Computed properties of In6Ga2Te7S (Amm2)

The starting structure is that of InTe (I4/mcm), with 1/8 of the Te replaced by S and 1/4 of the In replaced by Ga in one ordered arrangement.

The geometry is from r2SCAN (VASP, 450 eV cutoff) under symmetry constraints. Single-point runs followed with the hybrid HSE06 (VASP). Values from PBE (VASP) and the machine-learned potential PET-OMat-S follow a separate relaxation.

Computing times, on virtual CPUs of a shared server
Method | k-points | One run
r2SCAN (VASP) | 4×3×3 | not given
r2SCAN (GPAW) | 4×3×3 | 9.5 min on 8 CPUs
PBE (VASP) | 4×3×3 | not given
r2SCAN+rVV10 (VASP) | 4×3×3 | not given
HSE06 (VASP) | 2×2×2 | not given
PET-OMat-S | n/a | under 1 s on 1 CPU
One run is the wall time to compute the 16-atom cell from scratch, at fixed geometry with those k-points, plus any analysis of its bands, orbitals and charges, which differs between methods.

Spin-orbit coupling is left out of the properties listed below, though the crystal holds Te. The formation energy's elemental references include the S8 molecule.

Method | Band gap (eV) | Formation energy (eV/atom) | Volume per atom (Å³)
r2SCAN | 0.20 | −0.387 | 31.30
HSE06 | 0.37 | n/a | n/a
PBE | 0.00 | −0.303 | 31.73
PET-OMat-S | n/a | −0.320 | 31.77

The r2SCAN gap is so narrow that the bands may be crossed or inverted.

At 0 K, PET-OMat-S finds it unstable, with imaginary vibration at the zone centre (down to 28i cm⁻¹).

The crystal is orthorhombic (Amm2). Its primitive cell in POSCAR format:
In6Ga2Te7S
1.0
6.9209 0 0
0 6.0082 6.0222
0 -6.0082 6.0222
S Ga In Te
1 2 6 7
Direct
0.5 0.8405 0.8405
0.2489 0.5006 0.5006
0.7511 0.5006 0.5006
0.7433 0.5015 0.9944
0.2567 0.5015 0.9944
0.2569 0.9936 0.9936
0.2567 0.9944 0.5015
0.7433 0.9944 0.5015
0.7431 0.9936 0.9936
0.5 0.1824 0.1824
0.5 0.6683 0.3337
0 0.814 0.1783
0 0.3328 0.3328
0 0.6698 0.6698
0 0.1783 0.814
0.5 0.3337 0.6683

Ga has 4 Te at 2.66 to 2.67 Å.